Crystal record: Mg3Er2Co2 (Pnma)

The starting structure is that of Ce2Ru2In3 (Pnma), with Ce replaced by Er, Ru replaced by Co, and In replaced by Mg.

VASP relaxed the atoms and the lattice in PBE, with PBE PAW potentials (Mg, Co, Er_3), a 520 eV cutoff, Gaussian smearing of 0.1 eV and 2×7×3 k-points along the computed cell's own vectors. The spins are collinear and spin–orbit coupling is left out, so no moment has an orbital part. An atom's moment is the part within a sphere round it, so the atoms' moments needn't add up to the cell's.

Computing times, on virtual CPUs of a shared server
Method | k-points | Work | Runs | Total CPU time
PBE (VASP) | 2×7×3 | 1 cell of 28 atoms, relaxed | 4 | 11 h
A total includes any relaxation, mostly from another method's geometry, and further runs for band edges, spin states, other properties or references, whose cells and meshes can differ.

The atoms moved far, or the cell changed much in shape, as it relaxed. So its bonds may not be those of the starting structure. The 4f electrons of Er are frozen in the core, as in Er³⁺, so no computed moment includes theirs. By Hund's rules the free ion has 9 μB, from spin and orbit together, and a crystal's field can lower that. The PBE formation energy is against the pure elements, each relaxed by the same method, and has no fitted corrections. In a test on known compounds, such values lay typically 0.05 eV per atom from measured enthalpies, and over 0.18 in one case of ten. It doesn't show whether the crystal is stable against other compounds.

The crystal is orthorhombic, Pnma (No. 62), with a = 18.416 Å, b = 3.844 Å, c = 7.911 Å. These and the sites are of the conventional cell, and the computed one has 28 atoms.

Element | Site | Position | Spin moment in PBE, without the 4f electrons of Er (μB)
Mg | 4c | 0.1911, 1/4, 0.7668 | 0.00
Mg | 4c | 0.0277, 1/4, 0.8623 | 0.00
Mg | 4c | 0.1985, 1/4, 0.3836 | 0.00
Co | 4c | 0.0571, 1/4, 0.2699 | 0.00
Co | 4c | 0.2547, 1/4, 0.0748 | 0.00
Er | 4c | 0.1448, 3/4, 0.0923 | 0.00
Er | 4c | 0.4238, 1/4, 0.0237 | 0.00

Net spin moment of the 28-atom cell, without the 4f electrons of Er: PBE gives 0.00 μB
Formation energy: PBE gives −0.087 eV/atom
Volume: PBE gives 20.00 Å³ per atom

In PBE the state given has no atom with a moment of 0.1 μB or more, and no gap or one of under 0.1 eV. Its spins started with sizes of 2.5 μB on Co. The crystal was first relaxed from a start with parallel spins, and two other patterns of signs were then tried at that geometry. Both ended with much the same moments as the first. An order that wasn't tried may lie lower. The relaxation kept the symmetry of the atoms and their starting spins. Any distortions of under 0.02 Å were then averaged out.